Crystal record: HfNb2RuN4 (P3m1)

This crystal was built from HfNb2VN4 (P3m1; itself made from NbN by substitution) by replacing V by Ru.

Our DFT code relaxed the cell in r2SCAN, with our DFT code's soft PAW datasets, plane waves to 500 eV, Gaussian smearing of 0.1 eV. A copy was also relaxed with the hybrid HSE06 (our DFT code) and PBEsol (our DFT code).

Computing times, on virtual CPUs of a shared AMD EPYC server
Method | k-points | One run
r2SCAN (our DFT code) | 16×16×4 | 55 s on 1 CPU
PBEsol (our DFT code) | 16×16×4 | 61 s on 1 CPU
MS0 (VASP) | 16×16×4 | not given
r2SCAN+SOC (our DFT code) | 16×16×4 | 2.2 min on 2 CPUs
HSE06 (our DFT code) | 13×13×3 | 62 s on 6 CPUs
HSE12+SOC (our DFT code) | 13×13×3 | 3.1 min on 16 CPUs
One run is the wall time to compute the 8-atom cell from scratch, at fixed geometry with those k-points, plus any analysis of its bands, orbitals and charges, which differs between methods.

A machine-learned potential finds that this structure, once disturbed, distorts and gains at least 108 meV per atom. HSE06 tends to make a metal's bands too wide and its moments too large, so a GGA is often nearer to measurement. The density of states is a broadened average over interpolated bands, and can be 20% or more from the value at the Fermi level itself.

{"space_group": "P3m1 (No. 156)", "abc_angstrom": [3.049, 3.049, 10.941], "angles": [90, 90, 120], "sites": [["N", "1b", 0.3333, 0.6667, 0.248], ["N", "1b", 0.3333, 0.6667, 0.0035], ["N", "1b", 0.3333, 0.6667, 0.7672], ["N", "1b", 0.3333, 0.6667, 0.5091], ["Ru", "1c", 0.6667, 0.3333, 0.5967], ["Nb", "1c", 0.6667, 0.3333, 0.1259], ["Nb", "1a", 0, 0, 0.8711], ["Hf", "1a", 0, 0, 0.3784]]}

At 0 K, PBEsol finds it unstable, with imaginary vibration at the zone centre (down to 157i cm⁻¹).

Property | Method and value
Formation energy (eV/atom) | r2SCAN gives −0.827, HSE06 gives −0.739, PBEsol gives −0.842
Volume per atom (Å³) | r2SCAN gives 11.01, HSE06 gives 10.81, PBEsol gives 10.77
Density of states at E_F (states/eV per atom) | r2SCAN gives 0.27, HSE06 gives 0.13, PBEsol gives 0.32
Highest phonon at Γ (cm⁻¹) | PBEsol gives 647

It has no band gap in r2SCAN. It has none in HSE06 or HSE12+SOC either.